Relaxed structures: NaF

In NaF, one Na atom in 16 was replaced by Li, K or Ag. All runs used one cell of 32 atoms, in which the atoms and the lattice relaxed.

Li substituting for Na in NaF (Fm-3m), 1 in 16, relaxed in PBEsol (Quantum ESPRESSO):
{"group": "Im-3m", "cell": {"a": 9.227}, "sites": [["F", "8c", 0.25, 0.25, 0.25], ["F", "12d", 0, 0.25, 0.5], ["F", "12e", 0, 0, 0.2382], ["Li", "2a", 0, 0, 0], ["Na", "6b", 0, 0, 0.5], ["Na", "24h", 0, 0.2478, 0.2478]]}

K substituting for Na in NaF (Fm-3m), 1 in 16, relaxed in PBEsol (Quantum ESPRESSO):
{"group": "Im-3m", "cell": {"a": 9.396}, "sites": [["F", "8c", 0.25, 0.25, 0.25], ["F", "12d", 0, 0.25, 0.5], ["F", "12e", 0, 0, 0.2636], ["K", "2a", 0, 0, 0], ["Na", "6b", 0, 0, 0.5], ["Na", "24h", 0, 0.2527, 0.2527]]}

Ag substituting for Na in NaF (Fm-3m), 1 in 16, relaxed in PBEsol (Quantum ESPRESSO):
{"group": "Im-3m", "cell": {"a": 9.336}, "sites": [["Ag", "2a", 0, 0, 0], ["F", "8c", 0.25, 0.25, 0.25], ["F", "12d", 0, 0.25, 0.5], ["F", "12e", 0, 0, 0.2586], ["Na", "6b", 0, 0, 0.5], ["Na", "24h", 0, 0.2506, 0.2506]]}
